Relaxed structures: TaSn2

In TaSn2, one Sn atom in 18 was replaced by Ge, As or Pb. All runs used one cell of 27 atoms, in which the atoms and the lattice relaxed.

TaSn2 (P3212), relaxed in r2SCAN:
{"group": "P3_212", "cell": {"a": 5.369, "c": 7.408}, "sites": [["Sn", "3b", 0.1658, 0.3315, "5/6"], ["Sn", "3b", 0.5004, 0.0009, "5/6"], ["Ta", "3b", 0.3342, 0.1671, 0.5]]}

TaSn2 (P3212), relaxed in PBEsol:
{"group": "P3_212", "cell": {"a": 5.335, "c": 7.377}, "sites": [["Sn", "3a", 0.1656, 0.3312, "1/3"], ["Sn", "3a", 0.5009, 0.0017, "1/3"], ["Ta", "3a", 0.3338, 0.1669, 0]]}

Ge substituting for Sn in TaSn2 (P3212), 1 in 18, relaxed in r2SCAN:
27
Lattice="5.3457 0 7.3692 -2.6876 4.6302 7.3798 -2.6876 -4.6302 7.3798" pbc="T T T"
Sn -1.334 -0.755 4.89
Sn 1.345 0.804 4.895
Ta -1.356 2.308 4.918
Sn -0.01 -1.564 7.341
Ta 2.682 0.022 7.346
Ge -2.688 -3.072 7.38
Ta -2.688 -0.112 7.38
Sn -0.019 1.539 7.37
Sn -2.688 3.126 7.38
Ta -1.402 -2.325 9.716
Sn 1.335 -0.786 9.837
Sn -1.368 0.767 9.826
Sn 4.016 0.8 9.768
Ta 1.298 2.312 9.848
Sn -1.352 3.855 9.836
Sn -1.364 -0.786 12.292
Sn 1.339 0.767 12.303
Ta -1.327 2.312 12.281
Sn 1.323 3.855 12.293
Ta 1.373 -2.325 12.413
Sn -4.046 0.8 12.361
Sn -0.02 -1.564 14.788
Ta -2.711 0.022 14.783
Sn -0.01 1.539 14.759
Sn 1.304 -0.755 17.239
Sn -1.374 0.804 17.234
Ta 1.326 2.308 17.211

Ge substituting for Sn in TaSn2 (P3212), 1 in 18, relaxed in PBEsol:
27
Lattice="5.3123 0 7.3369 -2.6706 4.6009 7.3473 -2.6706 -4.6009 7.3473" pbc="T T T"
Sn -1.329 -0.751 4.869
Sn 1.339 0.797 4.874
Ta -1.347 2.293 4.895
Ge -2.671 -3.046 7.347
Sn -0.012 -1.558 7.311
Ta -2.671 -0.099 7.347
Ta 2.664 0.019 7.317
Sn -0.018 1.533 7.338
Sn -2.671 3.101 7.347
Ta -1.393 -2.311 9.68
Sn 3.989 0.796 9.726
Sn 1.328 -0.783 9.795
Sn -1.36 0.763 9.784
Ta 1.294 2.297 9.804
Sn -1.34 3.828 9.792
Sn -1.357 -0.783 12.237
Sn 1.331 0.763 12.248
Ta -1.323 2.297 12.228
Sn 1.311 3.828 12.24
Sn -4.018 0.796 12.305
Ta 1.364 -2.311 12.352
Sn -0.016 -1.558 14.721
Ta -2.693 0.019 14.714
Sn -0.011 1.533 14.694
Ta 1.318 2.293 17.136
Sn 1.3 -0.751 17.163
Sn -1.368 0.797 17.158

As substituting for Sn in TaSn2 (P3212), 1 in 18, relaxed in r2SCAN:
27
Lattice="5.3333 0 7.3645 -2.7044 4.6321 7.3917 -2.7044 -4.6321 7.3917" pbc="T T T"
Sn -1.342 -0.758 4.902
Sn 1.34 0.818 4.889
Ta -1.367 2.32 4.937
Sn 0.002 -1.545 7.334
Ta 2.69 0.048 7.34
As -2.704 -3.119 7.392
Ta -2.704 -0.139 7.392
Sn -0.026 1.538 7.378
Sn -2.704 3.082 7.392
Ta -1.423 -2.331 9.671
Sn -1.386 0.768 9.831
Sn 3.979 0.802 9.801
Sn -1.374 3.855 9.846
Sn 1.321 -0.793 9.851
Ta 1.277 2.314 9.862
Sn -1.396 -0.793 12.297
Sn -4.054 0.802 12.347
Sn 1.311 0.768 12.316
Ta -1.353 2.314 12.286
Sn 1.298 3.855 12.302
Ta 1.348 -2.331 12.477
Sn -0.078 -1.545 14.813
Ta -2.766 0.048 14.808
Sn -0.05 1.538 14.77
Sn 1.266 -0.758 17.246
Ta 1.291 2.32 17.211
Sn -1.415 0.818 17.259

As substituting for Sn in TaSn2 (P3212), 1 in 18, relaxed in PBEsol:
27
Lattice="5.299 0 7.3312 -2.6879 4.6019 7.3588 -2.6879 -4.6019 7.3588" pbc="T T T"
Sn -1.338 -0.752 4.88
Sn 1.333 0.809 4.869
Ta -1.359 2.304 4.913
Sn -0.005 -1.541 7.305
Ta 2.671 0.039 7.314
Sn -0.024 1.532 7.345
As -2.688 -3.092 7.359
Ta -2.688 -0.122 7.359
Sn -2.688 3.058 7.359
Ta -1.418 -2.316 9.638
Sn 1.311 -0.788 9.807
Sn -1.378 0.765 9.788
Sn 3.952 0.798 9.755
Ta 1.274 2.3 9.817
Sn -1.363 3.831 9.801
Sn -1.388 -0.788 12.242
Ta -1.35 2.3 12.232
Sn 1.287 3.831 12.248
Sn -4.029 0.798 12.294
Sn 1.302 0.765 12.26
Ta 1.341 -2.316 12.41
Sn -0.071 -1.541 14.744
Ta -2.748 0.039 14.734
Sn -0.053 1.532 14.704
Ta 1.282 2.304 17.136
Sn 1.261 -0.752 17.168
Sn -1.41 0.809 17.18

Pb substituting for Sn in TaSn2 (P3212), 1 in 18, relaxed in r2SCAN:
27
Lattice="5.383 0 7.4204 -2.6915 4.6617 7.4205 -2.6915 -4.6617 7.4205" pbc="T T T"
Sn -1.359 -0.789 4.96
Sn 1.348 0.771 4.953
Ta -1.338 2.337 4.951
Pb -2.692 -3.093 7.42
Sn 0.009 -1.555 7.431
Ta -2.692 0.05 7.42
Ta 2.666 -0.026 7.431
Sn 0.004 1.56 7.423
Sn -2.692 3.081 7.42
Ta -1.327 -2.328 9.93
Sn 1.346 -0.776 9.898
Sn -1.348 0.787 9.896
Sn 4.014 0.769 9.92
Ta 1.352 2.335 9.895
Sn -1.338 3.889 9.89
Ta 1.326 -2.328 12.331
Sn -4.014 0.769 12.342
Sn -1.346 -0.776 12.363
Sn 1.348 0.787 12.366
Ta -1.352 2.335 12.367
Sn 1.338 3.889 12.371
Sn -0.009 -1.555 14.83
Ta -2.666 -0.026 14.83
Sn -0.004 1.56 14.838
Sn 1.359 -0.789 17.302
Sn -1.348 0.771 17.308
Ta 1.338 2.337 17.311

Pb substituting for Sn in TaSn2 (P3212), 1 in 18, relaxed in PBEsol:
27
Lattice="5.3472 0 7.3891 -2.6738 4.6316 7.3892 -2.6738 -4.6316 7.3892" pbc="T T T"
Sn -1.352 -0.786 4.938
Sn 1.341 0.769 4.932
Ta -1.33 2.321 4.93
Pb -2.674 -3.072 7.389
Sn 0.009 -1.548 7.399
Ta -2.674 0.044 7.389
Ta 2.649 -0.022 7.398
Sn 0.003 1.552 7.392
Sn -2.674 3.06 7.389
Sn -1.328 3.862 9.849
Ta -1.319 -2.313 9.886
Sn 1.34 -0.773 9.856
Sn -1.342 0.783 9.854
Sn 3.985 0.766 9.877
Ta 1.342 2.319 9.853
Ta 1.318 -2.313 12.281
Sn -1.34 -0.773 12.311
Sn -3.985 0.766 12.291
Sn 1.342 0.783 12.314
Ta -1.342 2.319 12.314
Sn 1.327 3.862 12.318
Sn -0.009 -1.548 14.768
Ta -2.65 -0.022 14.769
Sn -0.004 1.552 14.775
Sn 1.352 -0.786 17.229
Sn -1.341 0.769 17.235
Ta 1.33 2.321 17.238
